Relaxed structures: Ag3SbS2Se2

In Ag3SbS2Se2, one S atom in 8 was replaced by As, Br or Te. All runs used one cell of 32 atoms, in which the atoms and the lattice relaxed.

Ag3SbS2Se2 (C2), relaxed in r2SCAN:
{"group": "C2", "cell": {"a": 13.075, "b": 5.902, "c": 5.976, "beta": 116.78}, "sites": [["Ag", "2a", 0, 0.039, 0], ["Ag", "4c", 0.2466, 0.4961, 0.2885], ["S", "4c", 0.1125, 0.7566, 0.3646], ["Sb", "2b", 0, 0.5278, 0.5], ["Se", "4c", 0.1326, 0.2791, 0.857]]}

Ag3SbS2Se2 (C2), relaxed in PBEsol:
{"group": "C2", "cell": {"a": 12.947, "b": 5.809, "c": 5.896, "beta": 116.59}, "sites": [["Ag", "2a", 0, 0.0294, 0], ["Ag", "4c", 0.2472, 0.5011, 0.2853], ["S", "4c", 0.1163, 0.7622, 0.3653], ["Sb", "2b", 0, 0.5279, 0.5], ["Se", "4c", 0.1333, 0.2733, 0.8658]]}

As substituting for S in Ag3SbS2Se2 (C2), 1 in 8, relaxed in r2SCAN:
32
Lattice="-2.6155 5.8667 5.2772 -2.6485 -5.9295 5.3303 13.2157 0.0367 0.0287" pbc="T T T"
Ag 9.18 0.037 1.487
S 0.507 -1.484 1.933
As 7.351 1.712 1.915
Sb 5.358 0.234 2.62
Sb -1.311 -2.851 2.679
S 10.044 -1.431 3.326
S 3.409 1.438 3.387
Ag 1.404 -0.024 3.734
Ag 8.012 -2.818 3.858
Ag 8.092 3.108 3.886
Se 5.934 -1.335 4.545
Se -0.475 -4.232 4.627
Se -0.54 1.636 4.571
Se 5.985 4.524 4.596
Ag -2.543 -5.738 5.321
Ag 3.843 -2.812 5.294
Ag 10.6 0.151 5.292
Ag 3.915 2.979 5.368
Se 8.509 1.632 6.037
Se 8.549 -4.255 6.054
Se 1.805 -1.304 6.053
Se 1.9 4.555 6.06
Ag 6.522 -0.017 6.74
Ag -0.065 2.96 6.866
Ag -0.099 -2.956 6.973
S -2.127 -1.488 7.246
S 4.525 1.441 7.36
Sb -3.95 -2.853 7.97
Sb 2.648 0.107 7.974
S 0.761 1.414 8.644
S 7.453 -1.392 8.651
Ag -1.208 -0.111 9.122

As substituting for S in Ag3SbS2Se2 (C2), 1 in 8, relaxed in PBEsol:
32
Lattice="-2.5756 5.7743 5.2096 -2.6123 -5.8328 5.2562 13.0872 0.0407 0.0595" pbc="T T T"
Ag 9.13 0.046 1.456
S 0.552 -1.429 1.899
As 7.33 1.717 1.905
Sb -1.296 -2.8 2.641
Sb 5.31 0.243 2.588
S 9.907 -1.363 3.315
S 3.335 1.43 3.37
Ag 1.38 -0.029 3.723
Ag 7.946 -2.768 3.832
Ag 8.053 3.092 3.871
Se 5.892 -1.333 4.53
Se -0.46 -4.191 4.613
Se -0.524 1.572 4.576
Se 5.943 4.414 4.586
Ag 3.822 -2.769 5.221
Ag -2.509 -5.669 5.252
Ag 10.504 0.127 5.26
Ag 3.903 2.921 5.301
Se 8.435 1.583 5.937
Se 8.482 -4.204 5.953
Se 1.794 -1.33 5.954
Se 1.894 4.45 5.957
Ag 6.462 0.016 6.66
Ag -0.04 2.915 6.793
Ag -0.086 -2.906 6.885
S -2.055 -1.439 7.143
S 4.538 1.475 7.262
Sb -3.899 -2.808 7.877
Sb 2.644 0.118 7.881
S 7.362 -1.3 8.559
S 0.723 1.414 8.57
Ag -1.198 -0.098 9.009

Br substituting for S in Ag3SbS2Se2 (C2), 1 in 8, relaxed in r2SCAN:
32
Lattice="-2.6394 5.8209 5.2563 -2.7401 -5.8728 5.2641 13.5203 0.1099 0.041" pbc="T T T"
Ag 10.03 -0.028 1.03
S 0.483 -1.521 1.963
Br 8.137 1.832 1.981
Sb 5.238 0.415 2.525
Sb 12.136 -2.752 2.698
S 10.275 -1.324 3.2
S 3.208 1.375 3.491
Ag 8.085 -2.488 3.63
Ag 1.235 -0.1 3.871
Ag 8.502 3.566 4.175
Se 5.962 -1.188 4.396
Se -0.68 1.627 4.538
Se -0.48 -4.185 4.603
Se 6.015 4.347 4.6
Ag 10.761 0.196 5.194
Ag -2.544 -5.72 5.317
Ag 4.022 -2.783 5.27
Ag 3.825 2.924 5.446
Se 8.938 -3.964 5.779
Se 8.703 1.67 6.005
Se 1.896 -1.435 6.058
Se 1.774 4.463 6.097
Ag 6.595 0.083 6.568
Ag -0.138 2.819 6.892
Ag -0.168 -2.906 6.979
S -2.187 -1.414 7.182
S 4.574 1.403 7.41
Sb 9.475 -2.662 7.878
Sb 2.693 0.04 7.975
S 7.739 -1.136 8.499
S 0.808 1.366 8.672
Ag -1.214 -0.122 9.107

Br substituting for S in Ag3SbS2Se2 (C2), 1 in 8, relaxed in PBEsol:
32
Lattice="-2.62 5.715 5.2001 -2.7039 -5.7545 5.203 13.3744 0.0897 0.0373" pbc="T T T"
Ag 9.914 -0.054 1.054
S 0.53 -1.423 1.914
Br 8.069 1.824 1.902
Sb 5.212 0.498 2.49
Sb 12.014 -2.689 2.653
S 10.1 -1.295 3.188
S 3.13 1.367 3.477
Ag 7.971 -2.481 3.598
Ag 1.203 -0.105 3.858
Ag 8.408 3.431 4.139
Se 5.895 -1.174 4.356
Se -0.424 -4.119 4.575
Se -0.681 1.553 4.582
Se 5.978 4.23 4.571
Ag -2.489 -5.585 5.215
Ag 3.955 -2.736 5.167
Ag 10.635 0.145 5.15
Ag 3.829 2.864 5.363
Se 8.843 -3.94 5.666
Se 8.587 1.572 5.919
Se 1.849 -1.468 5.963
Se 1.812 4.379 6.017
Ag 6.505 0.059 6.504
Ag -0.118 2.844 6.816
Ag -0.192 -2.865 6.888
S -2.147 -1.377 7.108
S 4.577 1.422 7.281
Sb 9.354 -2.656 7.813
Sb 2.662 0.048 7.871
S 7.601 -1.099 8.421
S 0.741 1.369 8.566
Ag -1.204 -0.123 9.001

Te substituting for S in Ag3SbS2Se2 (C2), 1 in 8, relaxed in r2SCAN:
32
Lattice="-2.6144 6.0263 5.2994 -2.649 -6.0679 5.3271 13.0079 0.0399 -0.0732" pbc="T T T"
Ag 12.796 0.123 0.312
Ag 9.677 -0.115 1.055
Te 7.406 1.472 1.938
S 0.557 -1.697 2.033
Sb 5.116 0.167 2.701
Sb -1.337 -2.987 2.763
S 9.905 -1.415 3.215
Ag 7.773 -2.706 3.4
S 3.305 1.581 3.403
Ag 1.274 0.149 3.521
Ag 8.008 3.387 3.795
Se 5.749 -1.437 4.539
Se -0.732 1.575 4.523
Se 5.756 4.573 4.509
Se -0.713 -4.474 4.692
Ag 3.649 -2.886 5.419
Ag 10.237 0.004 5.396
Ag 3.693 3.066 5.57
Se 8.339 -4.018 5.839
Se 1.709 -1.184 5.939
Se 8.328 1.781 5.946
Se 1.746 4.813 6.011
Ag 6.505 -0.028 6.616
Ag 0.01 2.929 6.64
Ag 0.042 -3.031 6.782
S 4.444 1.364 7.324
S -2.036 -1.587 7.368
Sb -3.958 -2.847 8.033
Sb 2.504 0.1 7.969
S 0.724 1.557 8.617
S 7.355 -1.272 8.651
Ag -1.297 0.143 9.027

Te substituting for S in Ag3SbS2Se2 (C2), 1 in 8, relaxed in PBEsol:
32
Lattice="-2.5553 5.9655 5.2047 -2.6062 -6.0135 5.2313 12.7733 0.0577 -0.0633" pbc="T T T"
Ag 12.528 0.171 0.372
Ag 9.581 -0.105 1.038
Te 7.366 1.461 1.903
S 0.58 -1.65 1.988
Sb -1.327 -2.97 2.729
Sb 5.027 0.196 2.685
S 9.661 -1.362 3.177
Ag 7.583 -2.677 3.261
S 3.19 1.618 3.384
Ag 1.219 0.165 3.47
Ag 7.859 3.421 3.673
Se 5.653 -1.457 4.507
Se -0.745 1.524 4.506
Se 5.661 4.504 4.504
Se -0.726 -4.492 4.672
Ag 3.588 -2.919 5.314
Ag 10.013 -0.015 5.32
Ag 3.647 3.008 5.524
Se 8.133 -3.939 5.686
Se 1.697 -1.213 5.777
Se 8.187 1.799 5.76
Se 1.752 4.763 5.873
Ag 6.498 -0.017 6.468
Ag 0.04 2.942 6.513
Ag 0.074 -3.002 6.647
S -1.949 -1.567 7.212
S 4.448 1.321 7.172
Sb 2.462 0.089 7.839
Sb -3.9 -2.814 7.911
S 7.201 -1.172 8.546
S 0.658 1.567 8.468
Ag -1.301 0.132 8.854
